Relaxed structures: Cu2HgGeSe3Te

In Cu2HgGeSe3Te, one Ge atom in 4 was replaced by Si or Sb. All runs used one cell of 32 atoms, in which the atoms and the lattice relaxed.

Si substituting for Ge in Cu2HgGeSe3Te (Cm), 1 in 4, relaxed in r2SCAN:
32
Lattice="8.3396 0 0.0059 -4.0973 8.3125 5.6217 -4.0973 -8.3125 5.6217" pbc="T T T"
Se 6.253 -1.851 1.297
Se 6.253 1.851 1.297
Hg 2.127 0 2.719
Si 6.189 0 2.696
Se 4.406 0 4.177
Se 0.183 -4.173 4.265
Te -0.177 0 4.286
Se 0.183 4.173 4.265
Te 4.029 -4.172 4.356
Te 4.029 4.172 4.356
Cu 0.091 -2.185 5.607
Cu -4.062 -1.96 5.596
Cu -4.062 1.96 5.596
Cu 0.091 2.185 5.607
Cu -4.095 -6.364 5.653
Cu 0.095 -6.136 5.656
Cu 0.095 6.136 5.656
Cu -4.095 6.364 5.653
Se -2.012 -6.052 6.839
Se -2.001 -2.241 6.822
Se 2.172 -1.896 6.811
Se 2.172 1.896 6.811
Se -2.001 2.241 6.822
Se -2.012 6.052 6.839
Ge -2.077 -4.141 8.322
Ge 2.096 0 8.323
Ge -2.077 4.141 8.322
Hg 2.206 -4.113 8.381
Hg -1.963 0 8.352
Hg 2.206 4.113 8.381
Se 0.246 0 9.88
Te -4.226 0 9.968

Si substituting for Ge in Cu2HgGeSe3Te (Cm), 1 in 4, relaxed in PBEsol:
32
Lattice="8.263 0 0.0061 -4.0595 8.2493 5.5881 -4.0595 -8.2493 5.5881" pbc="T T T"
Se 6.2 -1.855 1.274
Se 6.2 1.855 1.274
Hg 2.107 0 2.686
Si 6.13 0 2.688
Se 4.34 0 4.172
Se 0.155 -4.142 4.26
Te 4.005 -4.141 4.349
Te -0.163 0 4.279
Se 0.155 4.142 4.26
Te 4.005 4.141 4.349
Cu -4.055 -6.318 5.621
Cu 0.1 -6.086 5.625
Cu 0.099 -2.171 5.575
Cu -4.019 -1.939 5.562
Cu -4.019 1.939 5.562
Cu 0.099 2.171 5.575
Cu 0.1 6.086 5.625
Cu -4.055 6.318 5.621
Se -1.99 -6.023 6.783
Se -1.976 -2.206 6.765
Se 2.159 -1.901 6.755
Se 2.159 1.901 6.755
Se -1.976 2.206 6.765
Se -1.99 6.023 6.783
Ge -2.062 -4.109 8.28
Hg 2.184 -4.088 8.312
Hg -1.95 0 8.288
Ge 2.071 0 8.279
Ge -2.062 4.109 8.28
Hg 2.184 4.088 8.312
Se 0.217 0 9.841
Te -4.177 0 9.927

Sb substituting for Ge in Cu2HgGeSe3Te (Cm), 1 in 4, relaxed in r2SCAN:
32
Lattice="8.3449 0 -0.0659 -4.1489 8.3599 5.7701 -4.1489 -8.3599 5.7701" pbc="T T T"
Sb 5.935 0 2.619
Hg 2.056 0 2.852
Se 0.141 -4.125 4.291
Se 0.141 4.125 4.291
Te 4.067 -4.124 4.391
Te 4.067 4.124 4.391
Te -0.226 0 4.461
Se 4.098 0 4.622
Cu -3.978 -6.341 5.687
Cu 0.081 -6.108 5.659
Cu 0.081 6.108 5.659
Cu -3.978 6.341 5.687
Cu -0.021 -2.202 5.755
Cu -0.021 2.202 5.755
Cu -4.214 -2.021 5.92
Cu -4.214 2.021 5.92
Se 2.232 -6.286 6.735
Se 2.232 6.286 6.735
Se -1.965 -6.128 7.009
Se -2.083 -2.282 7.045
Se 2.026 -1.938 7.03
Se 2.026 1.938 7.03
Se -2.083 2.282 7.045
Se -1.965 6.128 7.009
Ge -2.126 -4.216 8.522
Hg 2.124 -4.25 8.458
Ge 2.022 0 8.486
Ge -2.126 4.216 8.522
Hg 2.124 4.25 8.458
Hg -2.037 0 8.557
Se 0.201 0 10.072
Te -4.295 0 10.199

Sb substituting for Ge in Cu2HgGeSe3Te (Cm), 1 in 4, relaxed in PBEsol:
32
Lattice="8.2743 0 -0.0485 -4.1022 8.3041 5.7169 -4.1022 -8.3041 5.7169" pbc="T T T"
Sb 5.919 0 2.63
Hg 2.055 0 2.789
Se 0.117 -4.1 4.288
Se 0.117 4.1 4.288
Te 4.042 -4.105 4.386
Te 4.042 4.105 4.386
Te -0.173 0 4.451
Se 4.062 0 4.577
Cu -3.94 -6.31 5.643
Cu 0.088 -6.069 5.62
Cu 0.088 6.069 5.62
Cu -3.94 6.31 5.643
Cu 0.002 -2.191 5.716
Cu 0.002 2.191 5.716
Cu -4.149 -2.006 5.851
Cu -4.149 2.006 5.851
Se 2.213 -6.227 6.686
Se 2.213 6.227 6.686
Se -1.939 -6.101 6.929
Se -1.939 6.101 6.929
Se -2.047 -2.242 6.966
Se 2.037 -1.94 6.956
Se 2.037 1.94 6.956
Se -2.047 2.242 6.966
Hg 2.124 -4.203 8.396
Ge 2.02 0 8.43
Hg 2.124 4.203 8.396
Ge -2.102 -4.183 8.456
Hg -2.001 0 8.473
Ge -2.102 4.183 8.456
Se 0.189 0 10.016
Te -4.229 0 10.132
